Crystal record: Mo2Ru2CN (Imm2)

Mo2Ru2CN was built from Ti2Ru2CN (Imm2; itself made from Ti2N by substitution) by replacing Ti by Mo.

Method
The geometry is from r2SCAN (our DFT code, 500 eV cutoff) under symmetry constraints. Values from PBEsol (our DFT code) follow a separate relaxation.

Computing times, on virtual CPUs of a shared AMD EPYC server
Method | k-points | One run
r2SCAN (our DFT code) | 13×13×13 | 3.4 min on 1 CPU
PBEsol (our DFT code) | 13×13×13 | 2.7 min on 1 CPU
mBEEF (VASP) | 13×13×13 | not given
r2SCAN+SOC (our DFT code) | 13×13×13 | 3.1 min on 2 CPUs
HSE06 (our DFT code) | 11×11×11 | 50 s on 12 CPUs
HSE12s+SOC (our DFT code) | 11×11×11 | 7 min on 16 CPUs
One run is the wall time to compute the 6-atom cell from scratch, at fixed geometry with those k-points, plus any analysis of its bands, orbitals and charges, which differs between methods.

The formation energy's elemental references include diamond-cubic C. The plasma energy is the unscreened one, from the bands' slopes on the Fermi surface, which was sampled on a fine grid of its own, and not on the k-mesh. It is not the plasmon's energy, which is shifted by transitions between bands. Among metals that have been measured, Drude fits to optical data mostly come within 10% of such values for simple and noble metals. They are up to about 40% lower for transition metals and their compounds, and lower still for strongly correlated ones. The mean over directions is a root mean square. The product ρλ of resistivity and mean free path follows from the Fermi surface alone, which was sampled on a fine grid of its own, and not on the k-mesh. It assumes one mean free path λ for all electrons, and gives neither ρ nor λ by itself. The smaller it is, the less resistivity a thin film's or wire's surfaces add. As a guide to real films it is rough: among metals that have been measured, fits to resistivity against thickness match it for some, and are larger for most, at times tenfold. The mean over directions is a harmonic one.

Structure
The crystal is orthorhombic (Imm2). Its primitive cell in fractional coordinates:
a, b, c = 5.156, 5.156, 5.156 Å; α, β, γ = 134.32°, 132.38°, 68.12°
C 0.2715 0.7715 0.5
N 0.9636 0.9636 0
Mo 0.0149 0.5149 0.5
Mo 0.7237 0.7237 0
Ru 0.5225 0.0225 0.5
Ru 0.2538 0.2538 0

Properties
Method | Formation energy (eV/atom) | Volume per atom (Å³) | Drude plasma energy (mean over directions), in eV | Resistivity times mean free path, ρλ (mean over directions), in 10⁻¹⁶ Ω m²
r2SCAN | 0.097 | 11.87 | 3.68 | 11.9
PBEsol | 0.055 | 11.65 | 3.72 | 11.5

It has no band gap in r2SCAN, and the states at the Fermi level are mainly Ru d and Mo d. It has none in HSE06 or HSE12s+SOC either.

Stability
At 0 K, PBEsol finds it unstable, with imaginary vibration at the zone centre (down to 30i cm⁻¹). In r2SCAN it is unstable against its elements.